BePb3Sn2Te6 (C2/m)

This crystal was derived from MgPb3Sn2Te6 (C2/m) by replacing Mg by Be.

We optimised the atoms and lattice with plane-wave r2SCAN in our DFT code, keeping the symmetry. We then ran the hybrid HSE06 (our DFT code) on the result. For comparison we relaxed it with PBEsol (our DFT code) and the machine-learned potential PET-OMAD-S.

Computing times, on virtual CPUs of a shared AMD EPYC server
Method | k-points | One run
r2SCAN (our DFT code) | 7×4×7 | 2.5 min on 2 CPUs
r2SCAN (VASP) | 7×4×7 | not given
PBEsol (our DFT code) | 7×4×7 | 1.7 min on 2 CPUs
HSE06 (our DFT code) | 7×4×7 | 89 s on 16 CPUs
PET-OMAD-S | n/a | under 1 s on 1 CPU
One run is the wall time to compute the 12-atom cell from scratch, at fixed geometry with those k-points, plus any analysis of its bands, orbitals and charges, which differs between methods.

A machine-learned potential finds that this structure, once disturbed, distorts and gains at least 43 meV per atom. Spin-orbit coupling is left out of the properties listed below, though the crystal holds Pb and Te.

The crystal is monoclinic, C2/m (No. 12), with a = 19.692 Å, b = 4.537 Å, c = 9.072 Å, β = 108.3°. Its sites are Be 2c (0, 0, 1/2); Sn 4i (0.3405, 0, 0.163); Te 4i (0.1304, 0, 0.594), 4i (0.1736, 0, 0.110), 4i (0.5061, 0, 0.265); Pb 2a (0, 0, 0), 4i (0.3326, 0, 0.649). Be has 6 Te at 2.44 to 3.14 Å; Sn has 6 Te at 3.09 to 3.31 Å.

At 0 K, PET-OMAD-S finds it unstable, with imaginary vibration at the zone centre (down to 250i cm⁻¹).

Property | Method and value
Band gap (eV) | r2SCAN gives 0.32, HSE06 gives 0.47, PBEsol gives 0.04
Formation energy (eV/atom) | r2SCAN gives −0.282, PBEsol gives −0.223, PET-OMAD-S gives −0.226
Volume per atom (Å³) | r2SCAN gives 32.06, PBEsol gives 30.24, PET-OMAD-S gives 30.09
Bulk modulus (GPa) | PET-OMAD-S gives 35
Harmonic-mean electron mass (m_e) | r2SCAN gives 0.169
Harmonic-mean hole mass (m_e) | r2SCAN gives 0.23, HSE06 gives 0.22

In r2SCAN the gap is indirect; the valence edge is mainly Te p.